Be3MgS2Te2 (R3m)

Be3MgS2Te2 was built from Be3ZnS2Te2 (R3m; itself made from Be3ZnS4 by substitution) by replacing Zn by Mg.

PBE: plane-wave DFT, gave the structure
B3LYP: hybrid DFT, at the PBE geometry
MACE-MPA-0: machine-learned potential, relaxed for itself
r2SCAN: meta-GGA DFT, relaxed for itself

Spin-orbit coupling is left out of the properties listed below, though the crystal holds Te. The formation energy's elemental references include the S8 molecule.

data_Be3MgS2Te2
_symmetry_space_group_name_H-M 'R3m'
_symmetry_Int_Tables_number 160
_cell_length_a 3.887
_cell_length_b 3.887
_cell_length_c 38.077
_cell_angle_alpha 90
_cell_angle_beta 90
_cell_angle_gamma 120
loop_
_atom_site_label
_atom_site_fract_x
_atom_site_fract_y
_atom_site_fract_z
Be1 0 0 0.7467
Be2 0 0 0.5002
Be3 0 0 0.2544
S1 0 0 0.0646
S2 0 0 0.3094
Mg1 0 0 0.9996
Te1 0 0 0.8109
Te2 0 0 0.5642

Mg has 4 S at 2.42 to 2.48 Å.

At 0 K, PBE finds no imaginary vibration at the zone centre.

Band gap (eV): PBE gives 1.75, B3LYP gives 3.09, r2SCAN gives 2.09
Formation energy (eV/atom): PBE gives −0.719, MACE-MPA-0 gives −0.716, r2SCAN gives −0.867
Volume per atom (Å³): PBE gives 20.75, MACE-MPA-0 gives 21.11, r2SCAN gives 20.60
Mean static permittivity: PBE gives 8.8
Bulk modulus (GPa): PBE gives 61, MACE-MPA-0 gives 58
Harmonic-mean electron mass (m_e): r2SCAN gives 0.405

In PBE the gap is nearly direct; the valence edge is mainly Te p; the conduction edge is mainly Be s and S p.

Computing times, on virtual CPUs of a shared Intel Xeon (Granite Rapids) server
Method | k-points | One run
PBE | 7×7×7 | 71 s on 1 CPU
r2SCAN | 7×7×7 | 44 s on 1 CPU
B3LYP | 4×4×4 | 69 s on 4 CPUs
MACE-MPA-0 | n/a | under 1 s on 1 CPU
One run is the wall time to compute the 8-atom cell from scratch, at fixed geometry with those k-points, plus any analysis of its bands, orbitals and charges, which differs between methods.